Relaxed structures: InCuO

In InCuO, every Cu atom was replaced by Li or Ag. Each began in the structure of InCuO, and the atoms and the lattice relaxed within its symmetry.

InCuO (Cmme), unstable to distortion according to a learned potential, relaxed in r2SCAN (VASP):
{"group": "Cmme", "cell": {"a": 5.875, "b": 8.306, "c": 4.382}, "sites": [["Cu", "4e", 0.25, 0.25, 0], ["In", "4d", 0, 0, 0.5], ["O", "4g", 0, 0.25, 0.7548]]}

InLiO (P4/mmm), relaxed in r2SCAN (VASP):
{"group": "P4/mmm", "cell": {"a": 2.983, "c": 4.469}, "sites": [["In", "1a", 0, 0, 0], ["Li", "1d", 0.5, 0.5, 0.5], ["O", "1b", 0, 0, 0.5]]}

InLiO (started in P4/mmm), relaxed in revPBE+D3(BJ) (CP2K):
{"group": "Pmmm", "cell": {"a": 2.965, "b": 2.969, "c": 4.509}, "sites": [["In", "1b", 0.5, 0, 0], ["Li", "1g", 0, 0.5, 0.5], ["O", "1d", 0.5, 0, 0.5]]}

InAgO (Cmme), unstable to distortion according to a learned potential, relaxed in r2SCAN (VASP):
{"group": "Cmme", "cell": {"a": 6.295, "b": 8.567, "c": 4.261}, "sites": [["Ag", "4e", 0.25, 0.25, 0], ["In", "4d", 0, 0, 0.5], ["O", "4g", 0, 0.25, 0.6768]]}
